Relaxed structures: Sc4SeTe5

In a sheet of Sc4SeTe5, a fraction x of the Te atoms was replaced by S. Every composition used one cell of 10 atoms with 5 of these sites, and the atoms and the in-plane lattice relaxed.

A sheet of Sc4SeTe5, relaxed in PBE:
10
Lattice="3.8738 0 0 -1.9369 7.4211 0 0 0 20.4085" pbc="T T F"
Te 1.937 4.14 6.469
Se 1.937 0.61 7.222
Sc 0 2.665 8.047
Sc 1.937 6.392 8.102
Te 0 5.243 9.946
Te 1.937 2.241 10.39
Sc 0 1.087 12.183
Sc 1.937 4.696 12.315
Te 0 6.804 13.431
Te 0 3.227 13.91

A sheet of Sc4SeTe4S, unstable to distortion according to a learned potential, relaxed in PBE:
10
Lattice="3.8274 0 0 -1.9137 7.2506 0 0 0 20.3792" pbc="T T F"
S 1.914 4.037 6.871
Se 1.914 0.617 7.101
Sc 0 2.741 7.963
Sc 1.914 6.207 8.005
Te 0 5.248 9.965
Te 1.914 2.197 10.316
Sc 0 0.992 12.091
Sc 1.914 4.542 12.328
Te 0 6.622 13.47
Te 0 3.051 13.907

A sheet of Sc4SeTe2S3, relaxed in PBE:
10
Lattice="3.5677 0 0 -1.7839 7.2577 0 0 0 20.0274" pbc="T T F"
S 1.784 3.751 6.844
Se 1.784 0.382 6.963
Sc 1.784 5.938 7.904
Sc 0 2.393 8.062
Te 0 4.946 9.93
S 1.784 1.858 10.037
Sc 0 1.348 11.74
Sc 1.784 5.224 12.259
S 0 7.05 12.781
Te 0 3.399 13.732

A sheet of Sc4SeTeS4, relaxed in PBE:
10
Lattice="3.589 0 0 -1.7945 7.0489 0 0 0 19.9101" pbc="T T F"
S 1.795 3.702 6.779
Se 1.795 0.463 6.921
Sc 1.795 5.85 7.871
Sc 0 2.421 8.052
Te 0 4.888 9.864
S 1.795 1.859 10.101
Sc 0 1.274 11.804
Sc 1.795 4.771 12.238
S 0 6.728 12.818
S 0 3.288 13.218

A sheet of Sc4SeS5, relaxed in PBE:
10
Lattice="3.534 0 0 -1.767 6.9399 0 0 0 19.7147" pbc="T T F"
S 1.767 3.746 6.731
Se 1.767 0.5 7.085
Sc 0 2.506 8.063
Sc 1.767 5.734 8.06
S 0 4.813 9.649
S 1.767 2.109 10.131
Sc 0 1.169 11.733
Sc 1.767 4.464 11.714
S 0 6.449 12.489
S 0 3.209 13.028
